Monoclinic Li4Ti5Ni3O16 from first principles

The starting structure is Materials Project mp-771000.

VASP relaxed the atoms and the lattice in PBE+U, with PBE PAW potentials (Li_sv, O, Ti_pv, Ni_pv), a 520 eV cutoff, Gaussian smearing of 0.05 eV, U = 6.2 eV on Ni d and 5×5×3 k-points along the computed cell's own vectors. r2SCAN was run once at that geometry, with no U, from the same starting spins. The spins are collinear and spin–orbit coupling is left out, so no moment has an orbital part. An atom's moment is the part within a sphere round it, so the atoms' moments needn't add up to the cell's. In a test, such moments on V to Ni lay typically 0.2 to 0.4 μB from measured ordered moments. In a test, a search of spin orders like the one below ended with antiparallel spins for three in four known antiferromagnets, and with parallel ones for seven in eight ferromagnets.

Computing times, on virtual CPUs of a shared Intel Xeon server
Method | k-points | Work | Runs | Total CPU time
PBE+U (VASP) | 5×5×3 | 1 cell of 28 atoms, relaxed | 8 | 18 h
r2SCAN (VASP) | 5×5×3 | 1 cell of 28 atoms, fixed geometry | 1 | 99 min
A total includes any relaxation, mostly from another method's geometry, and further runs for band edges, spin states, other properties or references, whose cells and meshes can differ.

The PBE+U formation energy is against the pure elements, each relaxed by the same method but with no U on Ni. It includes the fitted corrections of Wang et al. (2021) that the Materials Project uses: −0.687 eV for each O and −2.541 eV for each Ni. In a test on known compounds, such values lay typically 0.05 eV per atom from measured enthalpies, and over 0.18 in one case of ten. It doesn't show whether the crystal is stable against other compounds.

The crystal is monoclinic (Cm). Its 28-atom cell in fractional coordinates:
a, b, c = 5.918, 5.918, 9.575 Å; α, β, γ = 91.39°, 91.39°, 59.02°
Li 0.6583 0.6583 0.8971
Li 0.9905 0.9905 0.9915
Li 0.0018 0.0018 0.4942
Li 0.3403 0.3403 0.4016
O 0.8393 0.344 0.592
O 0.5234 0.5234 0.3379
O 0.6563 0.6563 0.1025
O 0.0072 0.0072 0.3049
O 0.9946 0.9946 0.802
O 0.344 0.8393 0.592
O 0.9699 0.5097 0.343
O 0.5097 0.9699 0.343
O 0.1678 0.1678 0.0981
O 0.8397 0.8397 0.5928
O 0.4696 0.0248 0.844
O 0.0248 0.4696 0.844
O 0.3328 0.3328 0.6112
O 0.662 0.1774 0.0892
O 0.472 0.472 0.8345
O 0.1774 0.662 0.0892
Ti 0.8451 0.3516 0.2213
Ti 0.6659 0.6659 0.5014
Ti 0.3516 0.8451 0.2213
Ti 0.1725 0.1725 0.731
Ti 0.3388 0.3388 0.997
Ni 0.833 0.833 0.2084
Ni 0.6591 0.1652 0.7102
Ni 0.1652 0.6591 0.7102

Spin moments in μB, in the same order of atoms:
PBE+U: 0.00 0.00 0.00 0.00 0.02 0.00 0.03 0.02 −0.12 0.02 0.02 0.02 0.00 −0.09 0.03 0.03 −0.18 0.01 −0.18 0.01 0.01 0.04 0.01 0.02 0.04 1.75 1.28 1.28
r2SCAN: 0.00 0.00 0.00 0.00 0.06 0.00 0.06 0.04 −0.05 0.06 0.05 0.05 0.00 −0.02 0.08 0.08 −0.07 0.03 −0.03 0.03 0.00 0.04 0.00 0.01 0.04 1.62 0.93 0.93

Net spin moment of the 28-atom cell: PBE+U gives 4.00 μB, r2SCAN gives 4.01 μB
Formation energy: PBE+U gives −2.653 eV/atom
Volume: PBE+U gives 10.26 Å³ per atom

In PBE+U the state given has parallel spins, and a gap at the computed k-points. Its spins started with sizes of 0.6 μB on Ti and 1 μB on Ni. The crystal was first relaxed from a start with parallel spins, and two other patterns of signs were then tried at that geometry. The first state is the one given. The nearest other had antiparallel spins that cancel, and lay 6 meV per atom of Ni above it. So small a difference leaves the true order open. The relaxation kept the symmetry of the atoms and their starting spins. Any distortions of under 0.02 Å were then averaged out.